Trigonal VTi2Pt2S10 from first principles

VTi2Pt2S10 was derived from VSn2Pt2Se10 (P-3m1; itself made from PtSe2 by substitution) by replacing Se by S, then replacing Sn by Ti.

Structure relaxed by r2SCAN+D3(BJ) in the program VASP. Also run on that structure: PBEsol+SOC (VASP). Relaxed separately: rev-vdW-DF2 (VASP).

Computing times, on virtual CPUs of a shared Intel Xeon server
Method | k-points | One run
r2SCAN+D3(BJ) (VASP) | 10×10×1 | not given
r2SCAN+D3(BJ) (GPAW) | 10×10×1 | 25 min on 8 CPUs
rev-vdW-DF2 (VASP) | 10×10×1 | not given
PBEsol+SOC (VASP) | 10×10×1 | not given
SCAN+rVV10 (VASP) | 10×10×1 | not given
HSE06+D3(BJ) (VASP) | 6×6×1 | not given
PBEsol+DMFT (w2dynamics) | 12×12×1 | not given
One run is the wall time to compute the 15-atom cell from scratch, at fixed geometry with those k-points, plus any analysis of its bands, orbitals and charges, which differs between methods. DMFT's k-points and times are for primitive cells, which can have fewer atoms, and one run covers its bands and all the iterations of its loop.

r2SCAN+D3(BJ) tends to overstate a metal's moments. The formation energy's elemental references include the S8 molecule. The density of states is a broadened average over interpolated bands, and can be 20% or more from the value at the Fermi level itself. The spins were started parallel, and another order may lie lower.

The crystal is trigonal (P-3m1). Its primitive cell in POSCAR format:
VTi2Pt2S10
1.0
3.4443 0 0
-1.7222 2.9829 0
0 0 27.5417
V S Ti Pt
1 10 2 2
Direct
0 0 0.5
0.6667 0.3333 0.8554
0.3333 0.6667 0.7525
0.6667 0.3333 0.0514
0.3333 0.6667 0.9486
0.6667 0.3333 0.2475
0.3333 0.6667 0.1446
0.6667 0.3333 0.4512
0.3333 0.6667 0.3484
0.6667 0.3333 0.6516
0.3333 0.6667 0.5488
0 0 0.702
0 0 0.298
0 0 0.902
0 0 0.098

Property | r2SCAN+D3(BJ) | rev-vdW-DF2 | PBEsol+SOC
Formation energy (eV/atom) | −1.030 | −0.955 | n/a
Spin moment per atom (μB) | 0.07 | 0.07 | 0.07
Volume per atom (Å³) | 18.86 | 18.66 | n/a
Density of states within 0.4 eV of E_F (states/eV per atom) | 0.24 | 0.34 | 0.33

It has no band gap in r2SCAN+D3(BJ), and the states at the Fermi level are mainly V d and S p. Dynamical mean-field theory (PBEsol+DMFT in w2dynamics; U = 4.9 eV and J = 0.64 eV on V d; a static U of 3 eV on S p) describes the paramagnet at 600 K. Such results depend on U and J, and some true Mott insulators stay metals. The paramagnet is a metal whose quasiparticles are damped, so its mass enhancement is rough. It has a mass enhancement of 1.6 and unscreened d moments of up to 0.9 μB.